Orthorhombic RhNi4 from first principles

RhNi4 was modelled from RhCo4 (Immm; itself made from Co by substitution) by replacing Co by Ni.

How was it computed?
Structure relaxed by PBEsol in the program VASP. Also run on that structure: r2SCAN+rVV10 (VASP) and all-electron LDA (FLEUR). Relaxed separately: the machine-learned potential MACE-MPA-0.

Computing times, on virtual CPUs of a shared server
Method | k-points | One run
PBEsol (VASP) | 14×14×14 | not given
LDA (FLEUR) | 14×14×14 | 18 min on 8 CPUs
r2SCAN+rVV10 (VASP) | 14×14×14 | not given
MACE-MPA-0 | n/a | under 1 s on 1 CPU
One run is the wall time to compute the 5-atom cell from scratch, at fixed geometry with those k-points, plus any analysis of its bands, orbitals and charges, which differs between methods.

The density of states is a broadened average over interpolated bands, and can be 20% or more from the value at the Fermi level itself. Bulk RhNi4 was computed with parallel spins. At its relaxed geometry under PBEsol, the lower of two antiparallel starts ends about 15 meV per magnetic atom higher, and no other order was tried.

What does the calculation predict?
Formation energy (eV/atom): PBEsol gives 0.038, MACE-MPA-0 gives 0.026
Spin moment per atom (μB): PBEsol gives 0.66, r2SCAN+rVV10 gives 0.78, LDA gives 0.58
Volume per atom (Å³): PBEsol gives 11.14, MACE-MPA-0 gives 11.71
Bulk modulus (GPa): MACE-MPA-0 gives 217
Density of states within 0.4 eV of E_F (states/eV per atom): PBEsol gives 1.53, r2SCAN+rVV10 gives 1.12, LDA gives 1.64

It has no band gap in PBEsol, and the states at the Fermi level are mainly Ni d.

What is known of its stability?
At 0 K, MACE-MPA-0 finds no imaginary vibration in a supercell of 80 atoms. In PBEsol it is unstable against its elements.

Where are the atoms?
Orthorhombic, Immm (No. 71), with a = 2.532 Å, b = 3.509 Å, c = 12.537 Å
Ni 4i (0, 0, 0.3954), 4i (0, 0, 0.2024)
Rh 2a (0, 0, 0)